Crystal record: Li9Si2Ge (Immm)

Li9Si2Ge was built from Fe3Ge (Fm-3m) by replacing Fe by Li, then replacing 66.7% of the Ge by Si in an ordered pattern.

How was it computed?
We optimised the atoms and lattice with plane-wave PBEsol in GPAW, keeping the symmetry. For comparison we relaxed it with the machine-learned potential MACE-MPA-0 and LDA (VASP).

Computing times, on virtual CPUs of a shared AMD EPYC server
Method | k-points | One run
PBEsol (GPAW) | 10×10×10 | 2.3 min on 4 CPUs
LDA (VASP) | 10×10×10 | not given
r2SCAN (VASP) | 10×10×10 | not given
MACE-MPA-0 | n/a | under 1 s on 1 CPU
One run is the wall time to compute the 12-atom cell from scratch, at fixed geometry with those k-points, plus any analysis of its bands, orbitals and charges, which differs between methods.

The density of states is a broadened average over interpolated bands, and can be 20% or more from the value at the Fermi level itself.

Where are the atoms?
Orthorhombic, Immm (No. 71), with a = 4.351 Å, b = 6.173 Å, c = 13.047 Å
Li 4i (0, 0, 0.1674), 2c (0, 0, 1/2), 4g (0, 0.252, 0), 8l (0, 0.249, 0.3327)
Si 4j (0, 1/2, 0.1668)
Ge 2b (1/2, 0, 0)

What does the calculation predict?
Property | Method and value
Formation energy (eV/atom) | PBEsol gives −0.254, MACE-MPA-0 gives −0.242, LDA gives −0.308
Volume per atom (Å³) | PBEsol gives 14.60, MACE-MPA-0 gives 15.00, LDA gives 13.82
Bulk modulus (GPa) | MACE-MPA-0 gives 31
Density of states within 0.4 eV of E_F (states/eV per atom) | PBEsol gives 0.33, LDA gives 0.32

It has no band gap in PBEsol.

What is known of its stability?
At 0 K, MACE-MPA-0 finds no imaginary vibration in a supercell of 48 atoms.